Relaxed structures: WSiO4

Superlattices of WSiO4 and TiSiO4 were built with (001) interfaces. Each has n planes of W and then n of Ti, and n was varied. Each stands free: its atoms and lattice relaxed, so the two kinds of layer share one in-plane lattice. The two pure crystals are given unstrained, in the same structure.

TiWSi2O8 (Imm2), 1 + 1 superlattice, spin-polarized, unstable to distortion according to a learned potential, relaxed in PBEsol (VASP):
{"group": "Imm2", "cell": {"a": 6.128, "b": 6.178, "c": 5.904}, "sites": [["O", "4c", 0.193, 0.5, 0.4688], ["O", "4c", 0.1952, 0.5, 0.022], ["O", "4d", 0, 0.194, 0.7219], ["O", "4d", 0, 0.1964, 0.2749], ["Si", "2a", 0, 0, 0.5021], ["Si", "2b", 0, 0.5, 0.2539], ["Ti", "2a", 0, 0, 0.0194], ["W", "2b", 0, 0.5, 0.7493]]}

TiWSi2O8 (Pmm2), 2 + 2 superlattice, spin-polarized, relaxed in PBEsol (VASP):
{"group": "Pmm2", "cell": {"a": 6.138, "b": 6.165, "c": 5.901}, "sites": [["O", "2e", 0.303, 0, 0.5244], ["O", "2e", 0.3055, 0, 0.976], ["O", "2f", 0.1908, 0.5, 0.4637], ["O", "2f", 0.1947, 0.5, 0.0212], ["O", "2g", 0, 0.1956, 0.7181], ["O", "2g", 0, 0.1959, 0.271], ["O", "2h", 0.5, 0.3041, 0.7778], ["O", "2h", 0.5, 0.3087, 0.2249], ["Si", "1a", 0, 0, 0.4992], ["Si", "1b", 0, 0.5, 0.2455], ["Si", "1c", 0.5, 0, 0.7597], ["Si", "1d", 0.5, 0.5, 0.0081], ["Ti", "1a", 0, 0, 0.0127], ["Ti", "1c", 0.5, 0, 0.2599], ["W", "1b", 0, 0.5, 0.7519], ["W", "1d", 0.5, 0.5, 0.5085]]}
